Li5Pt (P-62m)

Li5Pt was derived from Mg5Pd (P-62m) by replacing Mg by Li, then replacing Pd by Pt.

Method
The geometry is from r2SCAN (our DFT code, 500 eV cutoff) under symmetry constraints. Single-point runs followed with RPA@r2SCAN (VASP). Values from the hybrid HSE06 (our DFT code) and PBEsol (our DFT code) follow a separate relaxation.

Computing times, on virtual CPUs of a shared AMD EPYC server
Method | k-points | One run
r2SCAN (our DFT code) | 9×9×8 | 30 s on 1 CPU
r2SCAN (GPAW) | 9×9×8 | not given
PBEsol (our DFT code) | 9×9×8 | 15 s on 1 CPU
TPSS (VASP) | 9×9×8 | not given
HSE06 (our DFT code) | 7×7×7 | 42 s on 2 CPUs
HISS+SOC (our DFT code) | 7×7×7 | 93 s on 8 CPUs
RPA@r2SCAN (VASP) | n/a | not given
One run is the wall time to compute the 6-atom cell from scratch, at fixed geometry with those k-points, plus any analysis of its bands, orbitals and charges, which differs between methods. The RPA's time for a cell covers about twenty starts of its program, on the primitive cell and several k-meshes, which count as one run.

The RPA's numerical error is about 5 meV per atom in a crystal with a clear gap and 15 in one without, or at times three times that, so it doesn't resolve smaller differences. HSE06 tends to make a metal's bands too wide and its moments too large, so a GGA is often nearer to measurement. The density of states is a broadened average over interpolated bands, and can be 20% or more from the value at the Fermi level itself.

Structure
data_Li5Pt
_symmetry_space_group_name_H-M 'P-62m'
_symmetry_Int_Tables_number 189
_cell_length_a 4.856
_cell_length_b 4.856
_cell_length_c 4.475
_cell_angle_alpha 90
_cell_angle_beta 90
_cell_angle_gamma 120
loop_
_atom_site_label
_atom_site_fract_x
_atom_site_fract_y
_atom_site_fract_z
Li1 0.3333 0.6667 0
Li2 0 0.3016 0.5
Pt1 0 0 0

Properties
Formation energy (eV/atom): r2SCAN gives −0.280, HSE06 gives −0.299, PBEsol gives −0.244, RPA@r2SCAN gives −0.252
Volume per atom (Å³): r2SCAN gives 15.23, HSE06 gives 15.28, PBEsol gives 14.95
Bulk modulus (GPa): HSE06 gives 32, PBEsol gives 33
Density of states at E_F (states/eV per atom): r2SCAN gives 0.27, HSE06 gives 0.24, PBEsol gives 0.29
Shear modulus (GPa): PBEsol gives 14
Debye temperature from elasticity (K): PBEsol gives 242

It has no band gap in r2SCAN. It has none in HSE06 or HISS+SOC either.

Stability
At 0 K, r2SCAN finds no imaginary vibration at the zone centre.